Relaxed structures: MgZn4Se2Te3

A uniaxial stress strained MgZn4Se2Te3 along [001]. Positive strain is tensile. Indices refer to the conventional cell of the ordered crystal (I-4m2). The atoms and the rest of the lattice relaxed, so that the only stress is the imposed one.

MgZn4Se2Te3 (I-4m2), relaxed in HSE06 (our DFT code):
{"group": "I-4m2", "cell": {"a": 4.269, "c": 29.934}, "sites": [["Mg", "2a", 0, 0, 0], ["Se", "4f", 0, 0.5, 0.5487], ["Te", "2d", 0, 0.5, 0.75], ["Te", "4f", 0, 0.5, 0.1456], ["Zn", "4e", 0, 0, 0.1977], ["Zn", "4e", 0, 0, 0.4065]]}

MgZn4Se2Te3 (I-4m2), -2.4% uniaxial strain along [001], relaxed in HSE06 (our DFT code):
{"group": "I-4m2", "cell": {"a": 4.307, "c": 29.216}, "sites": [["Mg", "2a", 0, 0, 0], ["Se", "4f", 0, 0.5, 0.5484], ["Te", "2d", 0, 0.5, 0.75], ["Te", "4f", 0, 0.5, 0.1453], ["Zn", "4e", 0, 0, 0.1976], ["Zn", "4e", 0, 0, 0.4069]]}

MgZn4Se2Te3 (I-4m2), -2.4% uniaxial strain along [001], relaxed in PBEsol (VASP):
{"group": "I-4m2", "cell": {"a": 4.265, "c": 28.902}, "sites": [["Mg", "2a", 0, 0, 0], ["Se", "4f", 0, 0.5, 0.5492], ["Te", "2d", 0, 0.5, 0.75], ["Te", "4f", 0, 0.5, 0.1457], ["Zn", "4e", 0, 0, 0.1978], ["Zn", "4e", 0, 0, 0.4063]]}

MgZn4Se2Te3 (I-4m2), -2.4% uniaxial strain along [001], relaxed in r2SCAN (our DFT code):
{"group": "I-4m2", "cell": {"a": 4.288, "c": 29.081}, "sites": [["Mg", "2a", 0, 0, 0], ["Se", "4f", 0, 0.5, 0.5487], ["Te", "2d", 0, 0.5, 0.75], ["Te", "4f", 0, 0.5, 0.1455], ["Zn", "4e", 0, 0, 0.1976], ["Zn", "4e", 0, 0, 0.4067]]}

MgZn4Se2Te3 (I-4m2), -1.2% uniaxial strain along [001], relaxed in HSE06 (our DFT code):
{"group": "I-4m2", "cell": {"a": 4.288, "c": 29.575}, "sites": [["Mg", "2a", 0, 0, 0], ["Se", "4f", 0, 0.5, 0.5486], ["Te", "2d", 0, 0.5, 0.75], ["Te", "4f", 0, 0.5, 0.1455], ["Zn", "4e", 0, 0, 0.1977], ["Zn", "4e", 0, 0, 0.4067]]}

MgZn4Se2Te3 (I-4m2), -1.2% uniaxial strain along [001], relaxed in PBEsol (VASP):
{"group": "I-4m2", "cell": {"a": 4.246, "c": 29.257}, "sites": [["Mg", "2a", 0, 0, 0], ["Se", "4f", 0, 0.5, 0.5494], ["Te", "2d", 0, 0.5, 0.75], ["Te", "4f", 0, 0.5, 0.1459], ["Zn", "4e", 0, 0, 0.1978], ["Zn", "4e", 0, 0, 0.4061]]}

MgZn4Se2Te3 (I-4m2), -1.2% uniaxial strain along [001], relaxed in r2SCAN (our DFT code):
{"group": "I-4m2", "cell": {"a": 4.269, "c": 29.438}, "sites": [["Mg", "2a", 0, 0, 0], ["Se", "4f", 0, 0.5, 0.5489], ["Te", "2d", 0, 0.5, 0.75], ["Te", "4f", 0, 0.5, 0.1456], ["Zn", "4e", 0, 0, 0.1977], ["Zn", "4e", 0, 0, 0.4065]]}

MgZn4Se2Te3 (I-4m2), +1.2% uniaxial strain along [001], relaxed in HSE06 (our DFT code):
{"group": "I-4m2", "cell": {"a": 4.251, "c": 30.293}, "sites": [["Mg", "2a", 0, 0, 0], ["Se", "4f", 0, 0.5, 0.5488], ["Te", "2d", 0, 0.5, 0.75], ["Te", "4f", 0, 0.5, 0.1458], ["Zn", "4e", 0, 0, 0.1978], ["Zn", "4e", 0, 0, 0.4063]]}

MgZn4Se2Te3 (I-4m2), +1.2% uniaxial strain along [001], relaxed in PBEsol (VASP):
{"group": "I-4m2", "cell": {"a": 4.209, "c": 29.968}, "sites": [["Mg", "2a", 0, 0, 0], ["Se", "4f", 0, 0.5, 0.5497], ["Te", "2d", 0, 0.5, 0.75], ["Te", "4f", 0, 0.5, 0.1462], ["Zn", "4e", 0, 0, 0.198], ["Zn", "4e", 0, 0, 0.4058]]}

MgZn4Se2Te3 (I-4m2), +1.2% uniaxial strain along [001], relaxed in r2SCAN (our DFT code):
{"group": "I-4m2", "cell": {"a": 4.232, "c": 30.153}, "sites": [["Mg", "2a", 0, 0, 0], ["Se", "4f", 0, 0.5, 0.5492], ["Te", "2d", 0, 0.5, 0.75], ["Te", "4f", 0, 0.5, 0.1459], ["Zn", "4e", 0, 0, 0.1979], ["Zn", "4e", 0, 0, 0.4061]]}

MgZn4Se2Te3 (I-4m2), +2.4% uniaxial strain along [001], relaxed in HSE06 (our DFT code):
{"group": "I-4m2", "cell": {"a": 4.234, "c": 30.653}, "sites": [["Mg", "2a", 0, 0, 0], ["Se", "4f", 0, 0.5, 0.549], ["Te", "2d", 0, 0.5, 0.75], ["Te", "4f", 0, 0.5, 0.1459], ["Zn", "4e", 0, 0, 0.1979], ["Zn", "4e", 0, 0, 0.4061]]}

MgZn4Se2Te3 (I-4m2), +2.4% uniaxial strain along [001], relaxed in PBEsol (VASP):
{"group": "I-4m2", "cell": {"a": 4.191, "c": 30.323}, "sites": [["Mg", "2a", 0, 0, 0], ["Se", "4f", 0, 0.5, 0.5498], ["Te", "2d", 0, 0.5, 0.75], ["Te", "4f", 0, 0.5, 0.1463], ["Zn", "4e", 0, 0, 0.1981], ["Zn", "4e", 0, 0, 0.4055]]}

MgZn4Se2Te3 (I-4m2), +2.4% uniaxial strain along [001], relaxed in r2SCAN (our DFT code):
{"group": "I-4m2", "cell": {"a": 4.215, "c": 30.511}, "sites": [["Mg", "2a", 0, 0, 0], ["Se", "4f", 0, 0.5, 0.5493], ["Te", "2d", 0, 0.5, 0.75], ["Te", "4f", 0, 0.5, 0.146], ["Zn", "4e", 0, 0, 0.1979], ["Zn", "4e", 0, 0, 0.4059]]}

MgZn4Se2Te3 (I-4m2), +2.4% uniaxial strain along [001], other dimensions held, relaxed in HSE06 (our DFT code):
{"group": "I-4m2", "cell": {"a": 4.269, "c": 30.653}, "sites": [["Mg", "2a", 0, 0, 0], ["Se", "4f", 0, 0.5, 0.549], ["Te", "2d", 0, 0.5, 0.75], ["Te", "4f", 0, 0.5, 0.1459], ["Zn", "4e", 0, 0, 0.1979], ["Zn", "4e", 0, 0, 0.4061]]}

MgZn4Se2Te3 (I-4m2), +2.4% uniaxial strain along [001], other dimensions held, relaxed in PBEsol (VASP):
{"group": "I-4m2", "cell": {"a": 4.227, "c": 30.323}, "sites": [["Mg", "2a", 0, 0, 0], ["Se", "4f", 0, 0.5, 0.5498], ["Te", "2d", 0, 0.5, 0.75], ["Te", "4f", 0, 0.5, 0.1463], ["Zn", "4e", 0, 0, 0.198], ["Zn", "4e", 0, 0, 0.4055]]}

MgZn4Se2Te3 (I-4m2), +2.4% uniaxial strain along [001], other dimensions held, relaxed in r2SCAN (our DFT code):
{"group": "I-4m2", "cell": {"a": 4.251, "c": 30.511}, "sites": [["Mg", "2a", 0, 0, 0], ["Se", "4f", 0, 0.5, 0.5493], ["Te", "2d", 0, 0.5, 0.75], ["Te", "4f", 0, 0.5, 0.146], ["Zn", "4e", 0, 0, 0.1979], ["Zn", "4e", 0, 0, 0.4059]]}
